Relaxed structures from a DFT study of interstitial Ag in Si2ON2 (Cmc21)

They can include metastable forms and reference structures, such as a clean host or a free molecule. Learned potentials proposed many of the starting structures, and made any amorphous part.

A periodic cell (AgN32O16Si32, charge +1), relaxed in r2SCAN:
81
Lattice="8.8846 -5.5009 0 -8.8846 -5.5009 0 0 -5.5009 -9.712" pbc="T T T"
Ag 0.002 -13.013 -9.641
O 0.002 -15.34 -9.476
O -4.451 -12.583 -9.461
O 4.458 -12.583 -9.458
O 0.003 -9.853 -9.464
N -2.499 -14.438 -8.96
N 2.503 -14.438 -8.962
N -6.951 -11.697 -8.958
N -1.919 -11.702 -8.963
N 1.924 -11.702 -8.964
N 6.958 -11.698 -8.958
N -2.505 -8.942 -8.958
N 2.51 -8.942 -8.96
Si -1.584 -11.822 -7.255
Si 1.588 -11.822 -7.256
Si -6.012 -9.083 -7.28
Si -2.874 -9.075 -7.282
Si 2.878 -9.074 -7.283
Si 6.016 -9.084 -7.278
Si -1.566 -6.333 -7.278
Si 1.571 -6.332 -7.279
O 0.002 -12.146 -7.034
O -4.443 -9.413 -7.046
O 4.446 -9.413 -7.045
O 0.003 -6.666 -7.032
N -2.502 -13.071 -6.53
N 2.508 -13.07 -6.531
N -6.95 -10.315 -6.538
N -1.947 -10.312 -6.528
N 1.949 -10.311 -6.529
N 6.954 -10.316 -6.537
N -2.505 -7.566 -6.535
N 2.511 -7.565 -6.535
Si -1.57 -10.167 -4.853
Si 1.574 -10.166 -4.853
Si -6.01 -7.42 -4.853
Si -2.874 -7.421 -4.863
Si 2.88 -7.421 -4.863
Si 6.016 -7.421 -4.853
Si -1.567 -4.665 -4.863
Si 1.573 -4.665 -4.863
O 0.002 -9.839 -4.612
O -4.441 -7.09 -4.605
O 4.447 -7.092 -4.604
O 0.003 -4.345 -4.604
N -1.938 -11.682 -4.107
N 1.942 -11.682 -4.107
N -6.382 -8.932 -4.107
N -2.5 -8.93 -4.104
N 2.504 -8.929 -4.105
N 6.389 -8.933 -4.105
N -1.946 -6.179 -4.116
N 1.953 -6.178 -4.116
Si -1.59 -6.321 -2.453
Si 1.597 -6.321 -2.453
Si -2.875 -9.085 -2.438
Si 2.879 -9.085 -2.439
Si -7.313 -6.333 -2.437
Si 7.316 -6.333 -2.437
Si -2.867 -3.577 -2.435
Si 2.871 -3.575 -2.436
O 0.002 -12.149 -2.175
O -4.444 -9.4 -2.172
O 4.447 -9.404 -2.174
O 0.003 -6.667 -2.215
N -1.947 -10.323 -1.678
N 1.951 -10.322 -1.679
N -6.39 -7.572 -1.676
N -2.493 -7.57 -1.678
N 2.501 -7.57 -1.677
N 6.393 -7.573 -1.676
N -1.94 -4.822 -1.677
N 1.946 -4.821 -1.678
Si -2.898 -7.432 -0.01
Si 2.904 -7.431 -0.01
Si -7.283 -4.697 -0.009
Si -1.573 -4.658 -0.009
Si 1.577 -4.658 -0.01
Si 7.287 -4.697 -0.008
Si -2.857 -1.928 -0.005
Si 2.863 -1.928 -0.006

A periodic cell (AgN32O16Si32, charge -1), relaxed in r2SCAN:
81
Lattice="8.8846 -5.5009 0 -8.8846 -5.5009 0 0 -5.5009 -9.712" pbc="T T T"
Si -1.591 -10.194 -9.71
Si 1.582 -10.192 -9.71
O -0.005 -15.457 -9.585
O -4.462 -12.635 -9.51
O 4.454 -12.636 -9.511
O -0.005 -9.906 -9.476
N -2.484 -14.437 -8.981
N 2.473 -14.434 -8.982
N -6.924 -11.689 -8.968
N 6.916 -11.691 -8.967
N -2.478 -8.923 -8.97
N 2.468 -8.921 -8.971
N -2.04 -11.64 -8.938
N 2.034 -11.637 -8.938
Ag -0.003 -13.512 -8.422
Si -6.031 -9.058 -7.291
Si -2.87 -9.109 -7.302
Si 2.859 -9.108 -7.302
Si 6.02 -9.06 -7.29
Si -1.588 -6.34 -7.296
Si 1.579 -6.338 -7.296
Si -1.372 -11.902 -7.226
Si 1.362 -11.902 -7.227
O -4.458 -9.396 -7.092
O 4.446 -9.396 -7.091
O -0.004 -6.65 -7.078
N -1.956 -10.326 -6.555
N 1.943 -10.325 -6.556
N -2.502 -13.071 -6.524
N 2.493 -13.069 -6.525
N -6.943 -10.324 -6.547
N 6.931 -10.327 -6.546
N -2.509 -7.578 -6.547
N 2.501 -7.575 -6.547
O -0.006 -11.78 -6.186
Si -1.531 -10.182 -4.9
Si 1.523 -10.179 -4.9
Si -6.02 -7.414 -4.871
Si -2.873 -7.44 -4.873
Si 2.866 -7.438 -4.873
Si 6.012 -7.416 -4.87
Si -1.58 -4.676 -4.874
Si 1.57 -4.673 -4.874
O -4.442 -7.109 -4.604
O 4.435 -7.109 -4.603
O -0.005 -4.361 -4.628
O -0.005 -9.728 -4.513
N -1.965 -11.671 -4.109
N 1.958 -11.669 -4.11
N -6.402 -8.931 -4.113
N -2.507 -8.946 -4.125
N 2.497 -8.943 -4.125
N 6.392 -8.934 -4.113
N -1.949 -6.188 -4.12
N 1.942 -6.186 -4.119
Si -2.888 -9.076 -2.462
Si 2.878 -9.074 -2.462
Si -7.31 -6.322 -2.461
Si 7.302 -6.324 -2.46
Si -1.578 -6.333 -2.446
Si 1.569 -6.33 -2.446
Si -2.857 -3.581 -2.444
Si 2.848 -3.579 -2.444
O -0.004 -12.11 -2.2
O -4.462 -9.387 -2.2
O 4.452 -9.387 -2.2
O -0.004 -6.663 -2.2
N -1.997 -10.333 -1.696
N 1.986 -10.331 -1.696
N -6.419 -7.575 -1.69
N -2.498 -7.574 -1.686
N 2.489 -7.572 -1.687
N 6.412 -7.579 -1.69
N -1.942 -4.824 -1.688
N 1.931 -4.821 -1.689
Si -2.879 -7.399 -0.006
Si 2.87 -7.396 -0.008
Si -7.269 -4.71 -0.043
Si 7.259 -4.712 -0.043
Si -2.861 -1.943 -0.022
Si 2.853 -1.942 -0.022

A periodic cell (AgN32O16Si32, charge -3), relaxed in r2SCAN:
81
Lattice="8.8846 -5.5009 0 -8.8846 -5.5009 0 0 -5.5009 -9.712" pbc="T T T"
Si -2.931 -12.901 -9.689
Si 2.902 -12.904 -9.703
Si -1.586 -10.225 -9.686
Si 1.572 -10.224 -9.697
Si 7.438 -10.084 -9.658
Si -2.808 -7.408 -9.708
O 4.494 -12.571 -9.511
O -4.522 -12.542 -9.506
O -0.006 -9.876 -9.483
N 2.596 -14.456 -8.993
N -7.059 -11.679 -8.977
N 7.029 -11.682 -8.96
N 6.227 -8.952 -8.992
N -2.479 -8.935 -8.962
N 2.466 -8.933 -8.972
N -1.985 -11.694 -8.933
N 1.969 -11.694 -8.946
Ag -0.021 -14.263 -7.873
Si -5.991 -9.061 -7.296
Si -2.817 -9.112 -7.283
Si 2.801 -9.107 -7.292
Si 5.972 -9.054 -7.289
Si -1.57 -6.299 -7.279
Si 1.536 -6.301 -7.29
Si -1.22 -11.921 -7.213
Si 1.203 -11.918 -7.223
O -4.41 -9.353 -7.031
O 4.386 -9.333 -7.014
O -0.014 -6.614 -6.903
N -1.88 -10.333 -6.55
N 1.86 -10.331 -6.566
N 2.442 -7.577 -6.55
N -2.433 -13.08 -6.53
N 2.422 -13.083 -6.546
N -6.814 -10.364 -6.5
N 6.765 -10.372 -6.479
N -2.464 -7.586 -6.535
O -0.002 -11.939 -5.932
Si -1.53 -10.196 -4.872
Si 1.509 -10.204 -4.888
Si -2.88 -7.463 -4.871
Si 2.866 -7.461 -4.887
Si -6.064 -7.429 -4.891
Si 6.053 -7.42 -4.875
Si -1.614 -4.709 -4.861
Si 1.586 -4.711 -4.87
O -4.468 -7.175 -4.671
O 4.451 -7.166 -4.673
O -0.012 -4.462 -4.697
O -0.006 -9.738 -4.477
N 2.007 -11.66 -4.089
N -2.021 -11.65 -4.065
N -2.504 -8.954 -4.098
N 2.497 -8.959 -4.121
N -6.474 -8.924 -4.099
N 6.466 -8.914 -4.086
N -2 -6.2 -4.081
N 1.976 -6.205 -4.095
Si -2.916 -9.105 -2.418
Si 2.919 -9.101 -2.449
Si -1.597 -6.365 -2.418
Si 1.573 -6.369 -2.429
Si -7.284 -6.285 -2.435
Si 7.284 -6.266 -2.408
Si -2.79 -3.564 -2.424
Si 2.791 -3.578 -2.435
O 0.002 -12.024 -2.26
O -4.516 -9.35 -2.25
O 4.514 -9.326 -2.25
O -0.011 -6.686 -2.23
N -6.491 -7.603 -1.666
N -2.539 -7.581 -1.664
N 2.514 -7.592 -1.678
N 6.49 -7.593 -1.65
N 1.918 -4.851 -1.679
N -1.934 -4.846 -1.667
N -2.146 -10.372 -1.601
N 2.178 -10.394 -1.639
O 0.021 -9.72 -0.688
Si -7.392 -4.61 -0.024
Si 2.793 -1.909 -0.009

A periodic cell (AgN32O16Si32, charge -2, atomic moments summing to 0.5 μB), relaxed in r2SCAN:
81
Lattice="8.8846 -5.5009 0 -8.8846 -5.5009 0 0 -5.5009 -9.712" pbc="T T T"
Si -2.839 -12.905 -9.706
Si 2.823 -12.905 -9.706
Si -1.575 -10.205 -9.709
Si 1.559 -10.205 -9.708
O -0.007 -15.516 -9.631
O -0.007 -9.782 -9.574
O -4.436 -12.636 -9.504
O 4.42 -12.634 -9.503
N -2.5 -14.457 -8.978
N 2.486 -14.457 -8.977
N -6.909 -11.702 -8.959
N -1.935 -11.683 -8.957
N 1.92 -11.683 -8.957
N 6.895 -11.704 -8.961
N -2.508 -8.952 -8.967
N 2.491 -8.951 -8.966
Ag -0.008 -13.924 -7.909
Si -2.86 -9.122 -7.286
Si 2.843 -9.123 -7.285
Si -6.033 -9.027 -7.279
Si 6.018 -9.028 -7.281
Si -1.6 -6.337 -7.293
Si 1.585 -6.338 -7.292
Si -1.195 -11.865 -7.216
Si 1.178 -11.865 -7.215
O -4.456 -9.373 -7.054
O 4.441 -9.373 -7.057
O -0.008 -6.623 -7.084
N -2.475 -13.032 -6.54
N 2.458 -13.032 -6.539
N -6.924 -10.328 -6.538
N -1.911 -10.313 -6.55
N 1.896 -10.315 -6.547
N 6.909 -10.327 -6.539
N -2.502 -7.581 -6.544
N 2.486 -7.581 -6.543
O -0.011 -11.85 -5.868
Si -1.5 -10.213 -4.894
Si 1.489 -10.211 -4.891
Si -2.875 -7.459 -4.872
Si 2.861 -7.458 -4.872
Si -6.036 -7.409 -4.889
Si 6.022 -7.408 -4.889
Si -1.589 -4.684 -4.869
Si 1.575 -4.684 -4.868
O -4.447 -7.141 -4.623
O 4.433 -7.14 -4.622
O -0.007 -4.4 -4.627
O -0.006 -9.704 -4.438
N -2.014 -11.663 -4.079
N 1.999 -11.663 -4.079
N -2.496 -8.958 -4.128
N 2.483 -8.957 -4.126
N -6.419 -8.927 -4.112
N 6.405 -8.928 -4.112
N -1.97 -6.193 -4.116
N 1.956 -6.193 -4.115
Si -2.885 -9.086 -2.468
Si 2.87 -9.086 -2.466
Si -7.304 -6.333 -2.448
Si -1.587 -6.341 -2.443
Si 1.572 -6.341 -2.442
Si 7.288 -6.332 -2.448
Si -2.858 -3.584 -2.445
Si 2.844 -3.584 -2.445
O -0.008 -12.116 -2.218
O -4.463 -9.387 -2.218
O 4.449 -9.387 -2.217
O -0.007 -6.656 -2.223
N -2.014 -10.345 -1.685
N 2 -10.347 -1.686
N -6.42 -7.59 -1.671
N -2.492 -7.591 -1.686
N 2.477 -7.591 -1.686
N 6.404 -7.589 -1.672
N -1.963 -4.837 -1.689
N 1.949 -4.837 -1.688
Si -7.267 -4.72 -0.038
Si 7.253 -4.721 -0.038
Si -2.893 -1.96 -0.007
Si 2.877 -1.96 -0.007

A periodic cell (AgN32O16Si32, atomic moments summing to 0.6 μB), relaxed in r2SCAN:
81
Lattice="8.8846 -5.5009 0 -8.8846 -5.5009 0 0 -5.5009 -9.712" pbc="T T T"
Si -7.293 -10.202 -9.703
Si -1.573 -10.166 -9.707
Si 1.579 -10.166 -9.707
Si 7.298 -10.202 -9.703
O -4.434 -12.617 -9.476
O 4.439 -12.617 -9.476
O 0.003 -15.582 -9.352
O 0.003 -9.856 -9.435
N -2.508 -14.445 -8.962
N 2.513 -14.445 -8.962
N -2.499 -8.933 -8.955
N 2.505 -8.933 -8.954
N -6.885 -11.695 -8.947
N -2.003 -11.653 -8.924
N 2.009 -11.653 -8.923
N 6.89 -11.694 -8.947
Si -1.585 -11.805 -7.259
Si 1.589 -11.806 -7.259
Si -6.017 -9.078 -7.283
Si -2.876 -9.072 -7.281
Si 2.881 -9.072 -7.281
Si 6.022 -9.077 -7.283
Si -1.573 -6.332 -7.291
Si 1.577 -6.332 -7.291
O 0.002 -6.671 -7.063
O 0.002 -12.089 -7.021
O -4.447 -9.393 -7.025
O 4.451 -9.393 -7.025
N -2.474 -13.073 -6.524
N 2.478 -13.074 -6.524
N -6.946 -10.317 -6.541
N -1.954 -10.303 -6.512
N 1.959 -10.304 -6.512
N 6.951 -10.316 -6.542
N -2.503 -7.565 -6.529
N 2.507 -7.565 -6.529
Si -6.038 -7.42 -4.852
Si -2.896 -7.418 -4.864
Si 2.901 -7.418 -4.865
Si 6.043 -7.42 -4.851
Si -1.574 -4.673 -4.869
Si 1.579 -4.673 -4.869
Si -1.568 -10.154 -4.845
Si 1.574 -10.154 -4.845
O 0.003 -9.821 -4.603
O -4.467 -7.107 -4.619
O 4.472 -7.107 -4.619
O 0.003 -4.384 -4.617
N -1.93 -11.671 -4.096
N 1.935 -11.672 -4.096
N -6.41 -8.924 -4.098
N -2.506 -8.922 -4.099
N 2.511 -8.922 -4.098
N 6.415 -8.924 -4.098
N -2.014 -6.155 -4.12
N 2.019 -6.156 -4.12
Si -1.59 -6.322 -2.47
Si 1.595 -6.322 -2.47
Si -2.882 -9.074 -2.431
Si 2.887 -9.075 -2.43
O 0.002 -6.652 -2.443
Si -7.312 -6.323 -2.423
Si 7.317 -6.323 -2.423
Si -2.854 -3.579 -2.431
Si 2.858 -3.58 -2.431
O 0.002 -12.15 -2.168
O -4.453 -9.418 -2.186
O 4.458 -9.418 -2.185
N -1.942 -10.309 -1.669
N 1.946 -10.31 -1.669
N -6.388 -7.57 -1.675
N 6.392 -7.57 -1.675
N -2.531 -7.546 -1.697
N 2.535 -7.546 -1.697
N -1.918 -4.821 -1.673
N 1.923 -4.821 -1.673
Ag 0.002 -7.593 -0.044
Si -2.867 -7.427 -0.009
Si 2.871 -7.428 -0.009
Si -2.88 -1.932 -0.004
Si 2.884 -1.932 -0.004

A periodic cell (AgN32O16Si32, charge -5), relaxed in r2SCAN:
81
Lattice="8.8846 -5.5009 0 -8.8846 -5.5009 0 0 -5.5009 -9.712" pbc="T T T"
Si 2.782 -12.964 -9.687
Si 1.558 -10.235 -9.682
Si -2.888 -7.395 -9.698
Si 2.836 -7.422 -9.673
O -0.016 -9.779 -9.627
O -4.443 -12.646 -9.483
O 4.392 -12.639 -9.5
N -2.475 -14.47 -9.016
N 2.465 -14.495 -8.975
N -6.97 -11.695 -8.952
N -1.932 -11.692 -9.014
N 6.929 -11.682 -8.968
N 2.492 -8.972 -8.959
N -2.511 -8.945 -8.973
N 1.834 -11.743 -8.947
Ag 0.003 -14.243 -7.59
Si -1.192 -11.844 -7.367
Si -6.046 -9.052 -7.301
Si -2.846 -9.125 -7.287
Si 2.857 -9.124 -7.28
Si 6.073 -9.027 -7.333
Si -1.59 -6.326 -7.328
Si 1.579 -6.337 -7.306
Si 1.106 -11.881 -7.173
O -4.443 -9.363 -7.07
O 4.472 -9.292 -7.079
O -0.011 -6.601 -6.989
N -2.414 -13.015 -6.556
N 1.945 -10.338 -6.573
N 2.461 -13.063 -6.52
N -6.838 -10.378 -6.487
N 6.835 -10.363 -6.506
N -1.91 -10.333 -6.537
N -2.463 -7.6 -6.54
N 2.457 -7.603 -6.533
O 0.301 -11.751 -5.584
Si 1.342 -10.413 -4.951
Si -1.523 -10.216 -4.873
Si -2.861 -7.482 -4.878
Si 2.824 -7.544 -4.858
Si -6.031 -7.444 -4.867
Si 6.028 -7.418 -4.911
Si -1.594 -4.706 -4.869
Si 1.606 -4.73 -4.847
O -4.431 -7.199 -4.654
O 4.423 -7.22 -4.665
O 0.004 -4.466 -4.63
O -0.051 -9.666 -4.405
N -2.042 -11.671 -4.072
N -6.42 -8.961 -4.071
N -2.516 -8.974 -4.117
N 2.404 -9.025 -4.131
N 6.426 -8.927 -4.112
N -1.992 -6.204 -4.107
N 1.985 -6.229 -4.085
N 2.144 -11.672 -3.986
Si 2.778 -9.154 -2.464
Si -2.909 -3.57 -2.453
Si -2.838 -9.13 -2.431
Si 1.583 -6.368 -2.42
Si -7.279 -6.344 -2.395
Si -1.61 -6.338 -2.439
Si 7.298 -6.33 -2.426
Si 2.867 -3.606 -2.403
O 0.001 -12.213 -2.294
O 4.402 -9.399 -2.27
O -0.02 -6.542 -2.262
O -4.435 -9.421 -2.209
N -1.941 -10.359 -1.667
N -2.522 -7.585 -1.708
N 2.469 -7.621 -1.682
N 6.376 -7.589 -1.67
N 1.989 -4.873 -1.653
N -2.017 -4.83 -1.699
N 1.941 -10.381 -1.623
N -6.415 -7.627 -1.631
O 0.002 -8.883 -0.665
Si -1.166 -10.017 -0.053
Si 1.169 -10.034 -0.032
Si -2.851 -7.451 -0.01
Si -1.592 -4.685 -0.027

A periodic cell (AgN32O16Si32, charge -4, atomic moments summing to 0.4 μB), relaxed in r2SCAN:
81
Lattice="8.8846 -5.5009 0 -8.8846 -5.5009 0 0 -5.5009 -9.712" pbc="T T T"
Si -1.387 -15.588 -9.675
Si 1.385 -15.592 -9.688
Si -2.892 -12.911 -9.691
Si 2.874 -12.914 -9.696
Si -1.582 -10.219 -9.694
Si 1.564 -10.222 -9.696
Si -2.828 -7.416 -9.709
Si 2.81 -7.419 -9.711
O -0.008 -9.803 -9.581
O -4.493 -12.577 -9.504
O 4.473 -12.573 -9.515
N -2.593 -14.453 -8.984
N 2.581 -14.457 -8.986
N -7.045 -11.695 -8.979
N -1.945 -11.7 -8.953
N 1.925 -11.706 -8.958
N 7.023 -11.696 -8.974
N -2.496 -8.945 -8.96
N 2.478 -8.947 -8.963
Ag -0.004 -14.304 -7.88
Si -2.828 -9.115 -7.276
Si 2.811 -9.116 -7.279
Si -6.01 -9.034 -7.291
Si 5.997 -9.029 -7.29
Si -1.564 -6.304 -7.295
Si 1.542 -6.305 -7.298
Si -1.141 -11.901 -7.233
Si 1.125 -11.914 -7.238
O -4.425 -9.341 -7.025
O 4.41 -9.331 -7.027
O -0.011 -6.633 -6.909
N -2.43 -13.052 -6.535
N 2.427 -13.054 -6.537
N -6.832 -10.355 -6.503
N 6.812 -10.353 -6.5
N -1.897 -10.326 -6.541
N 1.883 -10.332 -6.548
N -2.476 -7.575 -6.54
N 2.455 -7.576 -6.545
O -0.004 -11.929 -5.831
Si -1.513 -10.218 -4.881
Si 1.493 -10.226 -4.889
Si -2.878 -7.472 -4.871
Si 2.862 -7.477 -4.877
Si -6.065 -7.421 -4.888
Si 6.053 -7.417 -4.887
Si -1.606 -4.707 -4.866
Si 1.592 -4.71 -4.867
O -4.463 -7.181 -4.65
O 4.448 -7.182 -4.661
O -0.007 -4.466 -4.677
O -0.007 -9.725 -4.451
N -2.034 -11.655 -4.056
N 2.018 -11.66 -4.06
N -2.492 -8.962 -4.102
N 2.478 -8.967 -4.11
N -6.469 -8.925 -4.097
N 6.459 -8.921 -4.095
N -2 -6.2 -4.091
N 1.985 -6.205 -4.094
Si -2.897 -9.116 -2.424
Si 2.883 -9.118 -2.433
Si -1.6 -6.363 -2.424
Si 1.582 -6.366 -2.428
Si -7.286 -6.287 -2.41
Si 7.273 -6.282 -2.405
Si -2.817 -3.574 -2.433
Si 2.804 -3.579 -2.434
O -4.501 -9.346 -2.259
O 4.488 -9.339 -2.263
O -0.006 -12.041 -2.239
O -0.009 -6.65 -2.243
N -6.481 -7.611 -1.657
N -2.521 -7.593 -1.671
N 2.5 -7.598 -1.675
N 6.468 -7.607 -1.654
N -1.966 -4.854 -1.675
N 1.948 -4.858 -1.677
N -2.154 -10.394 -1.599
N 2.148 -10.4 -1.606
O -0.001 -9.564 -0.794

A periodic cell (AgN32O16Si32, charge -2, atomic moments summing to 0.5 μB), relaxed in r2SCAN:
81
Lattice="8.8846 -5.5009 0 -8.8846 -5.5009 0 0 -5.5009 -9.712" pbc="T T T"
Si -1.591 -10.103 -9.709
O -4.425 -12.673 -9.566
O 4.454 -12.484 -9.586
O 0.055 -15.341 -9.511
O 0.007 -9.826 -9.503
N -2.433 -14.4 -8.97
N 2.589 -14.446 -8.986
N -6.934 -11.694 -8.982
N 1.927 -11.696 -8.991
N 6.958 -11.652 -8.973
N -1.934 -11.646 -8.981
N -2.518 -8.886 -8.97
N 2.5 -8.938 -8.975
Ag -4.433 -11.341 -7.427
Si 1.591 -11.846 -7.303
Si -1.58 -11.716 -7.29
Si 2.873 -9.075 -7.307
Si -3.263 -9.042 -7.263
Si 6.055 -9.048 -7.305
Si -1.585 -6.332 -7.291
Si 1.578 -6.262 -7.294
Si -5.627 -9.09 -7.242
O 4.468 -9.345 -7.09
O 0.005 -6.617 -7.053
O -0.012 -12.06 -7.046
N -2.49 -13.019 -6.55
N 2.533 -13.047 -6.609
N -6.906 -10.27 -6.553
N 1.973 -10.313 -6.567
N 2.502 -7.553 -6.553
N 6.962 -10.285 -6.55
N -2.001 -10.218 -6.543
N -2.545 -7.517 -6.545
O -4.612 -8.95 -5.761
Si -5.754 -7.58 -4.986
Si 1.628 -10.25 -4.884
Si -1.555 -10.117 -4.897
Si -2.87 -7.389 -4.87
Si 2.858 -7.434 -4.867
Si 6.032 -7.392 -4.864
Si -1.539 -4.653 -4.879
Si 1.606 -4.642 -4.89
O 0.044 -9.917 -4.654
O 4.443 -7.134 -4.619
O 0.025 -4.333 -4.641
O -4.359 -6.89 -4.409
N 2.046 -11.745 -4.172
N -1.969 -11.628 -4.121
N -6.444 -8.911 -4.062
N -2.383 -8.861 -4.082
N 2.5 -8.948 -4.129
N 6.434 -8.897 -4.123
N -1.88 -6.152 -4.124
N 1.958 -6.178 -4.122
Si 2.888 -9.085 -2.457
Si -2.824 -9.04 -2.451
Si -7.256 -6.344 -2.523
Si -1.536 -6.289 -2.454
Si 7.341 -6.292 -2.461
Si 1.608 -6.322 -2.445
Si 2.882 -3.57 -2.449
Si -2.834 -3.542 -2.449
O 0.032 -12.116 -2.272
O -4.406 -9.358 -2.232
O 4.475 -9.363 -2.233
O 0.031 -6.614 -2.185
N -1.918 -10.292 -1.682
N 1.996 -10.345 -1.707
N -6.401 -7.582 -1.683
N 2.501 -7.582 -1.699
N -2.441 -7.539 -1.687
N 6.431 -7.536 -1.698
N -1.925 -4.787 -1.69
N 1.998 -4.829 -1.675
Si -2.817 -7.406 -0.033
Si 2.892 -7.438 -0.009
Si -7.236 -4.652 -0.017
Si 1.575 -4.686 -0.017
Si 7.364 -4.658 -0.015
Si -2.861 -1.898 -0.015
Si 2.852 -1.937 -0.035

A periodic cell (AgN64O32Si64, charge +1), relaxed in r2SCAN:
161
Lattice="-8.8846 0 9.712 8.8846 0 9.712 -8.8846 11.0019 0" pbc="T T T"
N -6.382 7.562 0.754
Si -2.876 1.915 2.44
Si -6.016 7.42 2.427
Si -7.313 10.167 2.435
Si -1.589 4.684 2.46
O -4.444 7.093 2.675
O -8.885 9.846 2.672
N -1.939 0.681 3.182
N 1.939 0.681 3.182
N -2.503 3.431 3.186
N -6.945 6.184 3.182
N -6.384 8.931 3.182
Si -6.011 3.575 4.849
Si -1.571 0.828 4.86
Si 1.57 0.828 4.86
Si -2.871 3.577 4.867
Si -7.312 6.336 4.852
Si -1.573 6.333 4.866
Si -11.755 9.081 4.856
Si -6.014 9.082 4.856
O 0 1.158 5.101
O -4.442 3.902 5.106
O -8.884 6.65 5.109
O -4.444 9.408 5.104
N -6.388 2.069 5.61
N -2.502 2.066 5.614
N 2.502 2.066 5.613
N -6.935 4.821 5.602
N -1.941 4.819 5.611
N -6.384 7.571 5.61
N -2.502 7.572 5.612
N -10.826 10.319 5.609
N -6.944 10.319 5.609
Si -6.01 1.916 7.275
Si -2.866 1.919 7.289
Si 2.865 1.92 7.289
Si -7.291 4.684 7.264
Si -1.57 4.673 7.286
Si 1.569 4.673 7.286
Si -11.76 7.428 7.279
Si -6.01 7.429 7.279
Si -2.871 7.418 7.285
Si -10.455 10.172 7.282
Si -7.315 10.172 7.283
Si -1.572 10.165 7.28
O -4.443 1.602 7.537
O 4.442 1.602 7.537
O -8.885 4.341 7.508
O -0.001 4.345 7.53
O -4.444 7.091 7.532
O -8.885 9.842 7.529
N -6.939 0.679 8.038
N -1.941 0.678 8.039
N 1.941 0.678 8.039
N -6.389 3.432 8.042
N -2.498 3.432 8.039
N 2.497 3.432 8.039
N -10.828 6.182 8.04
N -6.941 6.182 8.04
N -1.942 6.182 8.04
N 1.941 6.182 8.039
N -11.382 8.93 8.039
N -6.387 8.931 8.039
N -2.501 8.93 8.037
Si -7.283 0.795 9.71
Si -1.57 0.823 9.712
Si 1.57 0.823 9.712
Si 7.282 0.795 9.71
Si -5.974 3.571 9.709
Si -2.848 3.577 9.714
Si 2.848 3.577 9.714
Si 5.974 3.571 9.708
Si -10.465 6.347 9.71
Si -7.304 6.347 9.71
Si -1.568 6.327 9.712
Si 1.568 6.327 9.712
Si -14.895 9.065 9.709
Si -11.757 9.084 9.71
Si -6.013 9.084 9.71
Si -2.875 9.064 9.709
Ag -8.885 3.454 9.782
O -8.885 1.139 9.955
O 0 1.15 9.96
O -4.424 3.916 9.968
O 4.424 3.916 9.968
O -8.885 6.638 9.96
O 0 6.664 9.958
O -13.328 9.405 9.959
O -4.441 9.405 9.959
N -6.385 2.065 10.467
N -2.498 2.064 10.466
N 2.498 2.064 10.466
N 6.385 2.065 10.467
N -10.814 4.802 10.465
N -6.956 4.802 10.466
N -1.928 4.816 10.468
N 1.928 4.816 10.468
N -11.393 7.567 10.468
N -6.377 7.567 10.468
N -2.504 7.562 10.466
N -15.826 10.304 10.469
N -10.827 10.316 10.468
N -6.943 10.316 10.468
N -1.944 10.304 10.469
Si -2.865 1.92 12.139
Si 2.864 1.92 12.139
Si -1.568 4.672 12.143
Si 1.567 4.673 12.143
Si -11.763 7.431 12.145
Si -6.007 7.432 12.145
Si -2.869 7.42 12.14
Si -10.455 10.172 12.141
Si -7.315 10.172 12.141
Si -1.573 10.167 12.147
Si -6.009 1.915 12.151
Si -7.296 4.684 12.172
O -4.44 1.594 12.381
O 4.439 1.595 12.382
O 0 4.342 12.399
O -8.885 4.36 12.383
O -4.441 7.093 12.387
O -8.885 9.841 12.388
N -1.939 0.681 12.894
N 1.938 0.681 12.895
N -6.381 3.431 12.898
N -2.502 3.432 12.892
N 2.502 3.433 12.892
N -10.832 6.191 12.9
N -6.937 6.191 12.9
N -1.94 6.184 12.894
N -11.388 8.935 12.895
N -6.382 8.936 12.896
N -2.501 8.931 12.894
Si -1.57 0.826 14.566
Si 1.569 0.826 14.566
Si -6.014 3.577 14.579
Si -2.874 3.575 14.561
Si -7.311 6.333 14.578
Si -1.572 6.335 14.564
Si -11.758 9.082 14.569
Si -6.011 9.082 14.569
O 0 1.154 14.821
O -4.442 3.902 14.818
O -8.885 6.656 14.812
O -4.441 9.408 14.816
N -2.497 2.069 15.322
N -6.944 4.818 15.323
N -1.95 4.821 15.314
N -6.383 7.572 15.324
N -2.501 7.571 15.322
N -10.828 10.32 15.323
N -6.941 10.319 15.323
Si -2.876 1.916 16.988
Si -1.594 4.684 16.976
Si -6.014 7.418 16.997
Si -7.313 10.165 16.992
O -4.441 7.091 17.244
O -8.885 9.851 17.247
N -1.946 0.679 17.75
N -6.383 8.93 17.749
N -2.496 3.432 17.754
